Relaxed structures: HfTi3O8

A uniaxial stress strained HfTi3O8 along [001]. Positive strain is tensile. Indices refer to the conventional cell of the ordered crystal (C2/m). On the tetragonal axes of the simpler crystal in which Ti and Hf aren't told apart, [001] is of the type <100>. The atoms and the rest of the lattice relaxed, so that the only stress is the imposed one.

HfTi3O8 (C2/m), -1.6% uniaxial strain along [001], relaxed in PBE:
{"group": "C2/m", "cell": {"a": 9.465, "b": 6.093, "c": 4.632, "beta": 90.44}, "sites": [["Hf", "2b", 0, 0.5, 0], ["O", "4i", 0.155, 0.5, 0.6835], ["O", "4i", 0.158, 0, 0.7041], ["O", "8j", 0.098, 0.2363, 0.2036], ["Ti", "2a", 0, 0, 0], ["Ti", "4f", 0.25, 0.25, 0.5]]}

HfTi3O8 (C2/m), -0.8% uniaxial strain along [001], relaxed in PBE:
{"group": "C2/m", "cell": {"a": 9.422, "b": 6.087, "c": 4.67, "beta": 90.43}, "sites": [["Hf", "2b", 0, 0.5, 0], ["O", "4i", 0.1538, 0.5, 0.6811], ["O", "4i", 0.1569, 0, 0.7016], ["O", "8j", 0.0991, 0.2362, 0.2012], ["Ti", "2a", 0, 0, 0], ["Ti", "4f", 0.25, 0.25, 0.5]]}

HfTi3O8 (C2/m), +0.8% uniaxial strain along [001], relaxed in PBE:
{"group": "C2/m", "cell": {"a": 9.334, "b": 6.074, "c": 4.745, "beta": 90.42}, "sites": [["Hf", "2b", 0, 0.5, 0], ["O", "4i", 0.1516, 0.5, 0.677], ["O", "4i", 0.1551, 0, 0.6971], ["O", "8j", 0.101, 0.2361, 0.1971], ["Ti", "2a", 0, 0, 0], ["Ti", "4f", 0.25, 0.25, 0.5]]}

HfTi3O8 (C2/m), +1.6% uniaxial strain along [001], relaxed in PBE:
{"group": "C2/m", "cell": {"a": 9.291, "b": 6.066, "c": 4.783, "beta": 90.41}, "sites": [["Hf", "2b", 0, 0.5, 0], ["O", "4i", 0.1505, 0.5, 0.6752], ["O", "4i", 0.1543, 0, 0.6951], ["O", "8j", 0.1019, 0.2361, 0.1952], ["Ti", "2a", 0, 0, 0], ["Ti", "4f", 0.25, 0.25, 0.5]]}

HfTi3O8 (C2/m), +1.6% uniaxial strain along [001], other dimensions held, relaxed in PBE:
{"group": "C2/m", "cell": {"a": 9.377, "b": 6.08, "c": 4.783, "beta": 90.43}, "sites": [["Hf", "2b", 0, 0.5, 0], ["O", "4i", 0.1517, 0.5, 0.6771], ["O", "4i", 0.1555, 0, 0.6959], ["O", "8j", 0.1008, 0.2361, 0.1964], ["Ti", "2a", 0, 0, 0], ["Ti", "4f", 0.25, 0.25, 0.5]]}
